Relaxed structures: InS

Shear strain was applied to InS between [010] and [100]. The strain is the decrease of the right angle between them, in hundredths of a radian. Only the atoms relaxed in the strained cells.

InS (Pnnm), +1.12% shear strain between [010] and [100], relaxed in r2SCAN (VASP):
{"group": "P2/m", "cell": {"a": 4.702, "b": 3.964, "c": 10.667, "beta": 90.64}, "sites": [["In", "2m", 0.1253, 0, 0.8814], ["In", "2n", 0.3773, 0.5, 0.3799], ["S", "2m", 0.0427, 0, 0.3441], ["S", "2n", 0.4592, 0.5, 0.845]]}

InS (Pnnm), +1.12% shear strain between [010] and [100], relaxed in PBEsol (VASP):
{"group": "P2/m", "cell": {"a": 4.367, "b": 3.949, "c": 10.699, "beta": 90.64}, "sites": [["In", "2m", 0.1202, 0, 0.8805], ["In", "2n", 0.3821, 0.5, 0.3793], ["S", "2m", 0.0107, 0, 0.3489], ["S", "2n", 0.4911, 0.5, 0.8498]]}

InS (Pnnm), +1.12% shear strain between [010] and [100], relaxed in LDA (SIESTA) (doubtful: it relaxed to a cell whose proportions differ from the given one's by over 8%):
{"group": "P2/m", "cell": {"a": 4.166, "b": 3.937, "c": 10.744, "beta": 90.64}, "sites": [["In", "2m", 0.1057, 0, 0.8794], ["In", "2n", 0.3968, 0.5, 0.3783], ["S", "2m", 0.0043, 0, 0.6481], ["S", "2n", 0.4938, 0.5, 0.1474]]}

InS (Pnnm), +2.25% shear strain between [010] and [100], relaxed in r2SCAN (VASP):
{"group": "P2/m", "cell": {"a": 4.702, "b": 3.964, "c": 10.668, "beta": 91.29}, "sites": [["In", "2m", 0.1268, 0, 0.8822], ["In", "2n", 0.3787, 0.5, 0.3792], ["S", "2m", 0.0438, 0, 0.3436], ["S", "2n", 0.4602, 0.5, 0.8455]]}

InS (Pnnm), +2.25% shear strain between [010] and [100], relaxed in PBEsol (VASP):
{"group": "P2/m", "cell": {"a": 4.367, "b": 3.949, "c": 10.7, "beta": 91.29}, "sites": [["In", "2m", 0.1216, 0, 0.8812], ["In", "2n", 0.3834, 0.5, 0.3786], ["S", "2m", 0.0117, 0, 0.3485], ["S", "2n", 0.4921, 0.5, 0.8502]]}

InS (Pnnm), +2.25% shear strain between [010] and [100], relaxed in LDA (SIESTA) (doubtful: it relaxed to a cell whose proportions differ from the given one's by over 8%):
{"group": "P2/m", "cell": {"a": 4.167, "b": 3.937, "c": 10.744, "beta": 91.29}, "sites": [["In", "2m", 0.1069, 0, 0.88], ["In", "2n", 0.3982, 0.5, 0.3778], ["S", "2m", 0.0032, 0, 0.6485], ["S", "2n", 0.493, 0.5, 0.147]]}

InS (Pnnm), +3.38% shear strain between [010] and [100], relaxed in r2SCAN (VASP):
{"group": "P2/m", "cell": {"a": 4.702, "b": 3.964, "c": 10.669, "beta": 91.94}, "sites": [["In", "2m", 0.1279, 0, 0.8829], ["In", "2n", 0.3803, 0.5, 0.3784], ["S", "2m", 0.045, 0, 0.3431], ["S", "2n", 0.461, 0.5, 0.8459]]}

InS (Pnnm), +3.38% shear strain between [010] and [100], relaxed in PBEsol (VASP):
{"group": "P2/m", "cell": {"a": 4.367, "b": 3.949, "c": 10.701, "beta": 91.94}, "sites": [["In", "2m", 0.1225, 0, 0.8819], ["In", "2n", 0.3849, 0.5, 0.378], ["S", "2m", 0.0129, 0, 0.348], ["S", "2n", 0.4927, 0.5, 0.8506]]}

InS (Pnnm), +3.38% shear strain between [010] and [100], relaxed in LDA (GPAW) (doubtful: it relaxed to a cell whose proportions differ from the given one's by over 8%):
{"group": "P2/m", "cell": {"a": 4.267, "b": 3.91, "c": 10.593, "beta": 91.94}, "sites": [["In", "2m", 0.1192, 0, 0.8818], ["In", "2n", 0.3881, 0.5, 0.3781], ["S", "2m", 0.0085, 0, 0.3491], ["S", "2n", 0.4968, 0.5, 0.8515]]}
